Monoclinic AuSbSe2 from first principles

AuSbSe2 was derived from AuSbTe2 (Cm; itself made from GeTe by substitution) by replacing Te by Se.

Method
VASP relaxed the cell in PBE, with PBE PAW potentials (Se, Sb, Au), a 450 eV cutoff, Gaussian smearing of 0.1 eV. A copy was also relaxed with the machine-learned potential MACE-MPA-0.

Computing times, on virtual CPUs of a shared server
Method | k-points | One run
PBE (VASP) | 10×10×5 | 1.8 min on 1 CPU
MACE-MPA-0 | n/a | under 1 s on 1 CPU
One run is the wall time to compute the 4-atom cell from scratch, at fixed geometry with those k-points, plus any analysis of its bands, orbitals and charges, which differs between methods.

A machine-learned potential finds that this structure, once disturbed, distorts and gains at least 76 meV per atom. The density of states is a broadened average over interpolated bands, and can be 20% or more from the value at the Fermi level itself. The Fermi velocity is from interpolated bands, which at times puts it 10 to 20% too low.

Structure
Monoclinic, C2/m (No. 12), with a = 7.238 Å, b = 4.068 Å, c = 7.081 Å, β = 113.6°
Sb 2d (0, 1/2, 1/2)
Se 4i (0.727, 0, 0.238)
Au 2a (0, 0, 0)

Stability
At 0 K, MACE-MPA-0 finds it unstable against strain.

Properties
Property | Method and value
Formation energy (eV/atom) | PBE gives −0.070, MACE-MPA-0 gives −0.074
Volume per atom (Å³) | PBE gives 23.88, MACE-MPA-0 gives 25.06
Density of states at E_F (states/eV per atom) | PBE gives 0.25
Mean Fermi velocity (10⁵ m/s) | PBE gives 8.7

It has no band gap in PBE.